IrRh2Al3 (Cmmm)

The starting structure is that of RhAl (Pm-3m), with 1/3 of the Rh replaced by Ir in one ordered arrangement.

How was it computed?
We optimised the atoms and lattice with plane-wave PBE in VASP, keeping the symmetry. For comparison we relaxed it with the machine-learned potential PET-OMAD-S.

Computing times, on virtual CPUs of a shared server
Method | k-points | One run
PBE (VASP) | 10×10×13 | 2.9 min on 1 CPU
r2SCAN (VASP) | 10×10×13 | 2.7 min on 4 CPUs
PET-OMAD-S | n/a | under 1 s on 1 CPU
One run is the wall time to compute the 6-atom cell from scratch, at fixed geometry with those k-points, plus any analysis of its bands, orbitals and charges, which differs between methods.

The plasma energy is the unscreened one, from the bands' slopes on the Fermi surface, which was sampled on a fine grid of its own, and not on the k-mesh. It is not the plasmon's energy, which is shifted by transitions between bands. Among metals that have been measured, Drude fits to optical data mostly come within 10% of such values for simple and noble metals. They are up to about 40% lower for transition metals and their compounds, and lower still for strongly correlated ones. The mean over directions is a root mean square. Spin-orbit coupling can matter with Ir: in tests on metals with 5d elements, it lowered the plasma energy by 5% typically and 17% at most. The product ρλ of resistivity and mean free path follows from the Fermi surface alone, which was sampled on a fine grid of its own, and not on the k-mesh. It assumes one mean free path λ for all electrons, and gives neither ρ nor λ by itself. The smaller it is, the less resistivity a thin film's or wire's surfaces add. As a guide to real films it is rough: among metals that have been measured, fits to resistivity against thickness match it for some, and are larger for most, at times tenfold. The mean over directions is a harmonic one. Spin-orbit coupling can matter with Ir: in tests on W and Pt, it raised ρλ by 10 to 25%.

Where are the atoms?
data_IrRh2Al3
_symmetry_space_group_name_H-M 'Cmmm'
_symmetry_Int_Tables_number 65
_cell_length_a 4.254
_cell_length_b 12.756
_cell_length_c 3.004
_cell_angle_alpha 90
_cell_angle_beta 90
_cell_angle_gamma 90
loop_
_atom_site_label
_atom_site_fract_x
_atom_site_fract_y
_atom_site_fract_z
Al1 0 0.1674 0
Al2 0 0.5 0
Rh1 0 0.3331 0.5
Ir1 0 0 0.5

What is known of its stability?
At 0 K, PET-OMAD-S finds no imaginary vibration in a supercell of 12 atoms.

What does the calculation predict?
Property | Method and value
Formation energy (eV/atom) | PBE gives −1.036, PET-OMAD-S gives −1.042
Volume per atom (Å³) | PBE gives 13.58, PET-OMAD-S gives 13.18
Drude plasma energy (mean over directions), in eV | PBE gives 4.55
Resistivity times mean free path, ρλ (mean over directions), in 10⁻¹⁶ Ω m² | PBE gives 18.3

It has no band gap in PBE, and the states at the Fermi level are mainly Rh d.